Relaxed structures: K

In pure K, a fraction x of the K atoms was replaced by Ba. Every composition used one cell of 4 atoms, and the atoms and the lattice relaxed.

K (Im-3m), relaxed in LDA (GPAW):
{"group": "Im-3m", "cell": {"a": 5.027}, "sites": [["K", "2a", 0, 0, 0]]}

K (Im-3m), relaxed in r2SCAN+D3(BJ) (GPAW):
{"group": "Im-3m", "cell": {"a": 5.284}, "sites": [["K", "2a", 0, 0, 0]]}

K (Im-3m), relaxed in optB88-vdW (SIESTA):
{"group": "Im-3m", "cell": {"a": 4.982}, "sites": [["K", "2a", 0, 0, 0]]}

K3Ba (Fm-3m), relaxed in PBEsol (VASP):
{"group": "Fm-3m", "cell": {"a": 10.282}, "sites": [["Ba", "4a", 0, 0, 0], ["K", "4b", 0, 0, 0.5], ["K", "8c", 0.25, 0.25, 0.25]]}

K3Ba (Fm-3m), relaxed in LDA (GPAW):
{"group": "Fm-3m", "cell": {"a": 9.959}, "sites": [["Ba", "4a", 0, 0, 0], ["K", "4b", 0, 0, 0.5], ["K", "8c", 0.25, 0.25, 0.25]]}

KBa (Pm-3m), relaxed in LDA (GPAW):
{"group": "Pm-3m", "cell": {"a": 4.928}, "sites": [["Ba", "1a", 0, 0, 0], ["K", "1b", 0.5, 0.5, 0.5]]}

KBa (Pm-3m), relaxed in r2SCAN+D3(BJ) (GPAW):
{"group": "Pm-3m", "cell": {"a": 5.191}, "sites": [["Ba", "1a", 0, 0, 0], ["K", "1b", 0.5, 0.5, 0.5]]}

KBa (Pm-3m), relaxed in optB88-vdW (SIESTA):
{"group": "Pm-3m", "cell": {"a": 4.892}, "sites": [["Ba", "1a", 0, 0, 0], ["K", "1b", 0.5, 0.5, 0.5]]}

KBa3 (Fm-3m), relaxed in PBEsol (VASP):
{"group": "Fm-3m", "cell": {"a": 9.94}, "sites": [["Ba", "4b", 0, 0, 0.5], ["Ba", "8c", 0.25, 0.25, 0.25], ["K", "4a", 0, 0, 0]]}

KBa3 (Fm-3m), relaxed in LDA (GPAW):
{"group": "Fm-3m", "cell": {"a": 9.673}, "sites": [["Ba", "4b", 0, 0, 0.5], ["Ba", "8c", 0.25, 0.25, 0.25], ["K", "4a", 0, 0, 0]]}

Ba (Im-3m), relaxed in LDA (GPAW):
{"group": "Im-3m", "cell": {"a": 4.771}, "sites": [["Ba", "2a", 0, 0, 0]]}
